Relaxed structures: CaZnAsCl

In CaZnAsCl, every Zn atom was replaced by Mg, Cd or Hg. Each began in the structure of CaZnAsCl, and the atoms and the lattice relaxed within its symmetry.

CaZnAsCl (R-3m), relaxed in r2SCAN+D3(BJ) (our DFT code):
{"group": "R-3m", "cell": {"a": 4.117, "c": 37.475}, "sites": [["As", "6c", 0, 0, 0.3781], ["Ca", "6c", 0, 0, 0.0933], ["Cl", "6c", 0, 0, 0.2039], ["Zn", "6c", 0, 0, 0.3093]]}

CaZnAsCl (R-3m), relaxed in LDA+U (VASP):
{"group": "R-3m", "cell": {"a": 4.055, "c": 36.43}, "sites": [["As", "6c", 0, 0, 0.3785], ["Ca", "6c", 0, 0, 0.0942], ["Cl", "6c", 0, 0, 0.2027], ["Zn", "6c", 0, 0, 0.3093]]}

CaZnAsCl (R-3m), relaxed in SCAN+rVV10 (VASP):
{"group": "R-3m", "cell": {"a": 4.119, "c": 37.388}, "sites": [["As", "6c", 0, 0, 0.3781], ["Ca", "6c", 0, 0, 0.0936], ["Cl", "6c", 0, 0, 0.2034], ["Zn", "6c", 0, 0, 0.3095]]}

CaZnAsCl (R-3m), relaxed in HSE06+D3(BJ) (our DFT code):
{"group": "R-3m", "cell": {"a": 4.1, "c": 36.843}, "sites": [["As", "6c", 0, 0, 0.3788], ["Ca", "6c", 0, 0, 0.0944], ["Cl", "6c", 0, 0, 0.2028], ["Zn", "6c", 0, 0, 0.3091]]}

CaZnAsCl (R-3m), relaxed in LDA (SIESTA):
{"group": "R-3m", "cell": {"a": 4.071, "c": 35.728}, "sites": [["As", "6c", 0, 0, 0.38], ["Ca", "6c", 0, 0, 0.096], ["Cl", "6c", 0, 0, 0.2008], ["Zn", "6c", 0, 0, 0.3088]]}

CaMgAsCl (R-3m), relaxed in rVV10 (our DFT code):
{"group": "R-3m", "cell": {"a": 4.355, "c": 36.125}, "sites": [["As", "6c", 0, 0, 0.3832], ["Ca", "6c", 0, 0, 0.1003], ["Cl", "6c", 0, 0, 0.1996], ["Mg", "6c", 0, 0, 0.3069]]}

CaMgAsCl (R-3m), relaxed in LDA+U (VASP):
{"group": "R-3m", "cell": {"a": 4.293, "c": 34.272}, "sites": [["As", "6c", 0, 0, 0.3848], ["Ca", "6c", 0, 0, 0.1025], ["Cl", "6c", 0, 0, 0.1979], ["Mg", "6c", 0, 0, 0.306]]}

CaMgAsCl (R-3m), relaxed in SCAN+rVV10 (VASP):
{"group": "R-3m", "cell": {"a": 4.304, "c": 36.318}, "sites": [["As", "6c", 0, 0, 0.3821], ["Ca", "6c", 0, 0, 0.0988], ["Cl", "6c", 0, 0, 0.2007], ["Mg", "6c", 0, 0, 0.3073]]}

CaMgAsCl (R-3m), relaxed in HSE06+D3(BJ) (our DFT code):
{"group": "R-3m", "cell": {"a": 4.262, "c": 35.772}, "sites": [["As", "6c", 0, 0, 0.3825], ["Ca", "6c", 0, 0, 0.0989], ["Cl", "6c", 0, 0, 0.2004], ["Mg", "6c", 0, 0, 0.3074]]}

CaCdAsCl (R-3m), relaxed in rVV10 (our DFT code):
{"group": "R-3m", "cell": {"a": 4.445, "c": 35.394}, "sites": [["As", "6c", 0, 0, 0.3883], ["Ca", "6c", 0, 0, 0.1041], ["Cd", "6c", 0, 0, 0.3063], ["Cl", "6c", 0, 0, 0.1972]]}

CaCdAsCl (R-3m), relaxed in LDA+U (VASP):
{"group": "R-3m", "cell": {"a": 4.328, "c": 34.096}, "sites": [["As", "6c", 0, 0, 0.3881], ["Ca", "6c", 0, 0, 0.1041], ["Cd", "6c", 0, 0, 0.3061], ["Cl", "6c", 0, 0, 0.1968]]}

CaCdAsCl (R-3m), relaxed in SCAN+rVV10 (VASP):
{"group": "R-3m", "cell": {"a": 4.356, "c": 35.849}, "sites": [["As", "6c", 0, 0, 0.3861], ["Ca", "6c", 0, 0, 0.1011], ["Cd", "6c", 0, 0, 0.3071], ["Cl", "6c", 0, 0, 0.199]]}

CaCdAsCl (R-3m), relaxed in HSE06+D3(BJ) (our DFT code):
{"group": "R-3m", "cell": {"a": 4.328, "c": 35.199}, "sites": [["As", "6c", 0, 0, 0.3865], ["Ca", "6c", 0, 0, 0.102], ["Cd", "6c", 0, 0, 0.3067], ["Cl", "6c", 0, 0, 0.1984]]}

CaHgAsCl (R-3m), relaxed in rVV10 (our DFT code):
{"group": "R-3m", "cell": {"a": 4.508, "c": 34.94}, "sites": [["As", "6c", 0, 0, 0.3897], ["Ca", "6c", 0, 0, 0.1061], ["Cl", "6c", 0, 0, 0.1961], ["Hg", "6c", 0, 0, 0.303]]}

CaHgAsCl (R-3m), relaxed in LDA+U (VASP):
{"group": "R-3m", "cell": {"a": 4.375, "c": 33.701}, "sites": [["As", "6c", 0, 0, 0.389], ["Ca", "6c", 0, 0, 0.1054], ["Cl", "6c", 0, 0, 0.1961], ["Hg", "6c", 0, 0, 0.3032]]}

CaHgAsCl (R-3m), relaxed in SCAN+rVV10 (VASP):
{"group": "R-3m", "cell": {"a": 4.394, "c": 35.363}, "sites": [["As", "6c", 0, 0, 0.3861], ["Ca", "6c", 0, 0, 0.103], ["Cl", "6c", 0, 0, 0.1976], ["Hg", "6c", 0, 0, 0.3016]]}

CaHgAsCl (R-3m), relaxed in r2SCAN+D4 (our DFT code):
{"group": "R-3m", "cell": {"a": 4.388, "c": 35.879}, "sites": [["As", "6c", 0, 0, 0.3869], ["Ca", "6c", 0, 0, 0.1019], ["Cl", "6c", 0, 0, 0.1988], ["Hg", "6c", 0, 0, 0.3039]]}

CaHgAsCl (R-3m), relaxed in HSE06+D3(BJ) (our DFT code):
{"group": "R-3m", "cell": {"a": 4.345, "c": 35.018}, "sites": [["As", "6c", 0, 0, 0.3874], ["Ca", "6c", 0, 0, 0.1029], ["Cl", "6c", 0, 0, 0.1977], ["Hg", "6c", 0, 0, 0.3045]]}

CaHgAsCl (R-3m), relaxed in LDA (SIESTA):
{"group": "R-3m", "cell": {"a": 4.368, "c": 33.138}, "sites": [["As", "6c", 0, 0, 0.3888], ["Ca", "6c", 0, 0, 0.1058], ["Cl", "6c", 0, 0, 0.1958], ["Hg", "6c", 0, 0, 0.3026]]}

CaCdAsCl (R-3m), held on the lattice of CaZnAsCl, relaxed in r2SCAN+D3(BJ) (our DFT code):
{"group": "R-3m", "cell": {"a": 4.117, "c": 37.471}, "sites": [["As", "6c", 0, 0, 0.3856], ["Ca", "6c", 0, 0, 0.0987], ["Cd", "6c", 0, 0, 0.309], ["Cl", "6c", 0, 0, 0.1997]]}

CaCdAsCl (R-3m), held on the lattice of CaZnAsCl, relaxed in rVV10 (our DFT code):
{"group": "R-3m", "cell": {"a": 4.193, "c": 37.304}, "sites": [["As", "6c", 0, 0, 0.3873], ["Ca", "6c", 0, 0, 0.1006], ["Cd", "6c", 0, 0, 0.3085], ["Cl", "6c", 0, 0, 0.1985]]}

CaCdAsCl (R-3m), held on the lattice of CaZnAsCl, relaxed in LDA+U (VASP):
{"group": "R-3m", "cell": {"a": 4.056, "c": 36.423}, "sites": [["As", "6c", 0, 0, 0.3869], ["Ca", "6c", 0, 0, 0.0999], ["Cd", "6c", 0, 0, 0.3089], ["Cl", "6c", 0, 0, 0.1985]]}

CaCdAsCl (R-3m), held on the lattice of CaZnAsCl, relaxed in SCAN+rVV10 (VASP):
{"group": "R-3m", "cell": {"a": 4.12, "c": 37.484}, "sites": [["As", "6c", 0, 0, 0.3856], ["Ca", "6c", 0, 0, 0.0989], ["Cd", "6c", 0, 0, 0.3093], ["Cl", "6c", 0, 0, 0.1993]]}

CaCdAsCl (R-3m), held on the lattice of CaZnAsCl, relaxed in HSE06+D3(BJ) (our DFT code):
{"group": "R-3m", "cell": {"a": 4.1, "c": 36.835}, "sites": [["As", "6c", 0, 0, 0.3859], ["Ca", "6c", 0, 0, 0.0993], ["Cd", "6c", 0, 0, 0.3088], ["Cl", "6c", 0, 0, 0.1991]]}
